Relaxed structures: CaMgPt2Al

In CaMgPt2Al, every Ca atom was replaced by Sc, Sr or Cd. Each began in the structure of CaMgPt2Al, and the atoms and the lattice relaxed within its symmetry.

CaMgPt2Al (I-4m2), relaxed in LDA (VASP):
{"group": "I-4m2", "cell": {"a": 4.043, "c": 11.46}, "sites": [["Al", "2d", 0, 0.5, 0.75], ["Ca", "2a", 0, 0, 0], ["Mg", "2c", 0, 0.5, 0.25], ["Pt", "4e", 0, 0, 0.386]]}

CaMgPt2Al (I-4m2), relaxed in optPBE-vdW (VASP):
{"group": "I-4m2", "cell": {"a": 4.13, "c": 11.701}, "sites": [["Al", "2d", 0, 0.5, 0.75], ["Ca", "2a", 0, 0, 0], ["Mg", "2c", 0, 0.5, 0.25], ["Pt", "4e", 0, 0, 0.3846]]}

CaMgPt2Al (I-4m2), relaxed in r2SCAN+SOC (our DFT code):
{"group": "I-4m2", "cell": {"a": 4.106, "c": 11.496}, "sites": [["Al", "2d", 0, 0.5, 0.75], ["Ca", "2a", 0, 0, 0], ["Mg", "2c", 0, 0.5, 0.25], ["Pt", "4e", 0, 0, 0.3856]]}

CaMgPt2Al (I-4m2), relaxed in HSE06 (our DFT code):
{"group": "I-4m2", "cell": {"a": 4.103, "c": 11.612}, "sites": [["Al", "2d", 0, 0.5, 0.75], ["Ca", "2a", 0, 0, 0], ["Mg", "2c", 0, 0.5, 0.25], ["Pt", "4e", 0, 0, 0.385]]}

ScMgPt2Al (I-4m2), unstable to distortion according to a learned potential, relaxed in PBEsol (our DFT code):
{"group": "I-4m2", "cell": {"a": 3.8, "c": 12.188}, "sites": [["Al", "2d", 0, 0.5, 0.75], ["Mg", "2c", 0, 0.5, 0.25], ["Pt", "4e", 0, 0, 0.3927], ["Sc", "2a", 0, 0, 0]]}

ScMgPt2Al (I-4m2), unstable to distortion according to a learned potential, relaxed in LDA (VASP):
{"group": "I-4m2", "cell": {"a": 3.764, "c": 12.14}, "sites": [["Al", "2d", 0, 0.5, 0.75], ["Mg", "2c", 0, 0.5, 0.25], ["Pt", "4e", 0, 0, 0.3927], ["Sc", "2a", 0, 0, 0]]}

ScMgPt2Al (I-4m2), unstable to distortion according to a learned potential, relaxed in optPBE-vdW (VASP):
{"group": "I-4m2", "cell": {"a": 3.855, "c": 12.307}, "sites": [["Al", "2d", 0, 0.5, 0.75], ["Mg", "2c", 0, 0.5, 0.25], ["Pt", "4e", 0, 0, 0.3915], ["Sc", "2a", 0, 0, 0]]}

ScMgPt2Al (I-4m2), unstable to distortion according to a learned potential, relaxed in r2SCAN+SOC (our DFT code):
{"group": "I-4m2", "cell": {"a": 3.831, "c": 12.123}, "sites": [["Al", "2d", 0, 0.5, 0.75], ["Mg", "2c", 0, 0.5, 0.25], ["Pt", "4e", 0, 0, 0.3918], ["Sc", "2a", 0, 0, 0]]}

ScMgPt2Al (I-4m2), unstable to distortion according to a learned potential, relaxed in HSE06 (our DFT code):
{"group": "I-4m2", "cell": {"a": 3.818, "c": 12.246}, "sites": [["Al", "2d", 0, 0.5, 0.75], ["Mg", "2c", 0, 0.5, 0.25], ["Pt", "4e", 0, 0, 0.3919], ["Sc", "2a", 0, 0, 0]]}

SrMgPt2Al (I-4m2), relaxed in PBEsol (our DFT code):
{"group": "I-4m2", "cell": {"a": 4.207, "c": 11.418}, "sites": [["Al", "2d", 0, 0.5, 0.75], ["Mg", "2c", 0, 0.5, 0.25], ["Pt", "4e", 0, 0, 0.3823], ["Sr", "2a", 0, 0, 0]]}

SrMgPt2Al (I-4m2), relaxed in LDA (VASP):
{"group": "I-4m2", "cell": {"a": 4.168, "c": 11.354}, "sites": [["Al", "2d", 0, 0.5, 0.75], ["Mg", "2c", 0, 0.5, 0.25], ["Pt", "4e", 0, 0, 0.3822], ["Sr", "2a", 0, 0, 0]]}

SrMgPt2Al (I-4m2), relaxed in optPBE-vdW (VASP):
{"group": "I-4m2", "cell": {"a": 4.259, "c": 11.633}, "sites": [["Al", "2d", 0, 0.5, 0.75], ["Mg", "2c", 0, 0.5, 0.25], ["Pt", "4e", 0, 0, 0.3803], ["Sr", "2a", 0, 0, 0]]}

SrMgPt2Al (I-4m2), relaxed in r2SCAN+SOC (our DFT code):
{"group": "I-4m2", "cell": {"a": 4.231, "c": 11.429}, "sites": [["Al", "2d", 0, 0.5, 0.75], ["Mg", "2c", 0, 0.5, 0.25], ["Pt", "4e", 0, 0, 0.3817], ["Sr", "2a", 0, 0, 0]]}

SrMgPt2Al (I-4m2), relaxed in HSE06 (our DFT code):
{"group": "I-4m2", "cell": {"a": 4.246, "c": 11.458}, "sites": [["Al", "2d", 0, 0.5, 0.75], ["Mg", "2c", 0, 0.5, 0.25], ["Pt", "4e", 0, 0, 0.38], ["Sr", "2a", 0, 0, 0]]}

CdMgPt2Al (I-4m2), relaxed in PBEsol (our DFT code):
{"group": "I-4m2", "cell": {"a": 3.879, "c": 11.791}, "sites": [["Al", "2d", 0, 0.5, 0.75], ["Cd", "2a", 0, 0, 0], ["Mg", "2c", 0, 0.5, 0.25], ["Pt", "4e", 0, 0, 0.3898]]}

CdMgPt2Al (I-4m2), relaxed in LDA (VASP):
{"group": "I-4m2", "cell": {"a": 3.843, "c": 11.739}, "sites": [["Al", "2d", 0, 0.5, 0.75], ["Cd", "2a", 0, 0, 0], ["Mg", "2c", 0, 0.5, 0.25], ["Pt", "4e", 0, 0, 0.3898]]}

CdMgPt2Al (I-4m2), relaxed in optPBE-vdW (VASP):
{"group": "I-4m2", "cell": {"a": 3.972, "c": 11.864}, "sites": [["Al", "2d", 0, 0.5, 0.75], ["Cd", "2a", 0, 0, 0], ["Mg", "2c", 0, 0.5, 0.25], ["Pt", "4e", 0, 0, 0.3873]]}

CdMgPt2Al (I-4m2), relaxed in r2SCAN+SOC (our DFT code):
{"group": "I-4m2", "cell": {"a": 3.906, "c": 11.785}, "sites": [["Al", "2d", 0, 0.5, 0.75], ["Cd", "2a", 0, 0, 0], ["Mg", "2c", 0, 0.5, 0.25], ["Pt", "4e", 0, 0, 0.3892]]}

CdMgPt2Al (I-4m2), relaxed in HSE06 (our DFT code):
{"group": "I-4m2", "cell": {"a": 3.906, "c": 11.83}, "sites": [["Al", "2d", 0, 0.5, 0.75], ["Cd", "2a", 0, 0, 0], ["Mg", "2c", 0, 0.5, 0.25], ["Pt", "4e", 0, 0, 0.3888]]}

SrMgPt2Al (I-4m2), held on the lattice of CaMgPt2Al, relaxed in r2SCAN (our DFT code):
{"group": "I-4m2", "cell": {"a": 4.113, "c": 11.506}, "sites": [["Al", "2d", 0, 0.5, 0.75], ["Mg", "2c", 0, 0.5, 0.25], ["Pt", "4e", 0, 0, 0.3826], ["Sr", "2a", 0, 0, 0]]}

SrMgPt2Al (I-4m2), held on the lattice of CaMgPt2Al, relaxed in PBEsol (our DFT code):
{"group": "I-4m2", "cell": {"a": 4.089, "c": 11.501}, "sites": [["Al", "2d", 0, 0.5, 0.75], ["Mg", "2c", 0, 0.5, 0.25], ["Pt", "4e", 0, 0, 0.3838], ["Sr", "2a", 0, 0, 0]]}

SrMgPt2Al (I-4m2), held on the lattice of CaMgPt2Al, relaxed in LDA (VASP):
{"group": "I-4m2", "cell": {"a": 4.043, "c": 11.46}, "sites": [["Al", "2d", 0, 0.5, 0.75], ["Mg", "2c", 0, 0.5, 0.25], ["Pt", "4e", 0, 0, 0.3838], ["Sr", "2a", 0, 0, 0]]}

SrMgPt2Al (I-4m2), held on the lattice of CaMgPt2Al, relaxed in optPBE-vdW (VASP):
{"group": "I-4m2", "cell": {"a": 4.13, "c": 11.701}, "sites": [["Al", "2d", 0, 0.5, 0.75], ["Mg", "2c", 0, 0.5, 0.25], ["Pt", "4e", 0, 0, 0.3822], ["Sr", "2a", 0, 0, 0]]}

SrMgPt2Al (I-4m2), held on the lattice of CaMgPt2Al, relaxed in r2SCAN+SOC (our DFT code):
{"group": "I-4m2", "cell": {"a": 4.106, "c": 11.495}, "sites": [["Al", "2d", 0, 0.5, 0.75], ["Mg", "2c", 0, 0.5, 0.25], ["Pt", "4e", 0, 0, 0.3832], ["Sr", "2a", 0, 0, 0]]}

SrMgPt2Al (I-4m2), held on the lattice of CaMgPt2Al, relaxed in HSE06 (our DFT code):
{"group": "I-4m2", "cell": {"a": 4.103, "c": 11.612}, "sites": [["Al", "2d", 0, 0.5, 0.75], ["Mg", "2c", 0, 0.5, 0.25], ["Pt", "4e", 0, 0, 0.3825], ["Sr", "2a", 0, 0, 0]]}
